Relaxed structures: In4Al2N3P3

In In4Al2N3P3, every P atom was replaced by As or Sb. Each began in the structure of In4Al2N3P3, and the atoms and the lattice relaxed within its symmetry.

In4Al2N3As3 (Cm), held on the lattice of In4Al2N3P3, relaxed in PBE (VASP):
{"group": "Cm", "cell": {"a": 6.475, "b": 11.217, "c": 6.218, "beta": 90.09}, "sites": [["Al", "2a", 0.17, 0.5, 0.4362], ["Al", "2a", 0.3505, 0, 0.0607], ["As", "2a", 0.1322, 0.5, 0.8243], ["As", "4b", 0.1773, 0.1519, 0.871], ["In", "4b", 0.169, 0.1673, 0.4511], ["In", "4b", 0.3209, 0.3408, 0.0316], ["N", "2a", 0.376, 0, 0.3552], ["N", "4b", 0.3185, 0.3513, 0.3802]]}
